Relaxed structures: Zn3STe2

In Zn3STe2, a fraction x of the S atoms was replaced by Se. Every composition used one cell of 12 atoms with 2 of these sites, and the atoms and the lattice relaxed.

Zn3STe2 (F222), relaxed in PBE (VASP):
{"group": "F222", "cell": {"a": 5.954, "b": 5.956, "c": 17.719}, "sites": [["S", "4d", 0.25, 0.25, 0.75], ["Te", "8h", 0.25, 0.25, 0.0901], ["Zn", "4b", 0, 0, 0.5], ["Zn", "8g", 0, 0, 0.1802]]}

Zn3SeTe2 (F222), relaxed in PBE (VASP):
{"group": "F222", "cell": {"a": 6.04, "b": 6.045, "c": 18.058}, "sites": [["Se", "4d", 0.25, 0.25, 0.75], ["Te", "8h", 0.25, 0.25, 0.0873], ["Zn", "4b", 0, 0, 0.5], ["Zn", "8g", 0, 0, 0.1745]]}
